Tetragonal Hf3LiAl2 from first principles

Hf3LiAl2 was derived from Sc3CuAl2 (P4/mmm) by replacing Cu by Li, then replacing Sc by Hf.

How was it computed?
Structure relaxed by r2SCAN in our DFT code. Relaxed separately: the hybrid HSE06 (our DFT code), PBEsol (our DFT code) and the machine-learned potential PET-MAD-S 1.6.

Computing times, on virtual CPUs of a shared AMD EPYC server
Method | k-points | One run
r2SCAN (our DFT code) | 12×12×4 | 64 s on 1 CPU
r2SCAN (GPAW) | 12×12×4 | not given
PBEsol (our DFT code) | 12×12×4 | 40 s on 1 CPU
r2SCAN+SOC (our DFT code) | 12×12×4 | 84 s on 2 CPUs
HSE06 (our DFT code) | 11×11×4 | 40 s on 8 CPUs
PET-MAD-S 1.6 | n/a | under 1 s on 1 CPU
One run is the wall time to compute the 6-atom cell from scratch, at fixed geometry with those k-points, plus any analysis of its bands, orbitals and charges, which differs between methods.

The cell's proportions changed by 30% as it relaxed. HSE06 tends to make a metal's bands too wide and its moments too large, so a GGA is often nearer to measurement. The density of states is a broadened average over interpolated bands, and can be 20% or more from the value at the Fermi level itself.

Where are the atoms?
{"space_group": "P4/mmm (No. 123)", "abc_angstrom": [2.994, 2.994, 12.704], "angles": [90, 90, 90], "sites": [["Al", "2h", 0.5, 0.5, 0.1633], ["Hf", "1a", 0, 0, 0], ["Hf", "2g", 0, 0, 0.3209], ["Li", "1d", 0.5, 0.5, 0.5]]}

What does the calculation predict?
Formation energy (eV/atom): r2SCAN gives −0.118, HSE06 gives −0.096, PBEsol gives −0.114, PET-MAD-S 1.6 gives −0.126
Volume per atom (Å³): r2SCAN gives 18.98, HSE06 gives 19.17, PBEsol gives 18.50, PET-MAD-S 1.6 gives 18.73
Bulk modulus (GPa): HSE06 gives 65, PBEsol gives 71, PET-MAD-S 1.6 gives 103
Density of states at E_F (states/eV per atom): r2SCAN gives 0.72, HSE06 gives 0.59, PBEsol gives 0.77
Shear modulus (GPa): PET-MAD-S 1.6 gives 46
Debye temperature from elasticity (K): PET-MAD-S 1.6 gives 285

It has no band gap in r2SCAN, and the states at the Fermi level are mainly Hf d. It has none in HSE06 either.

What is known of its stability?
At 0 K, r2SCAN finds no imaginary vibration at the zone centre.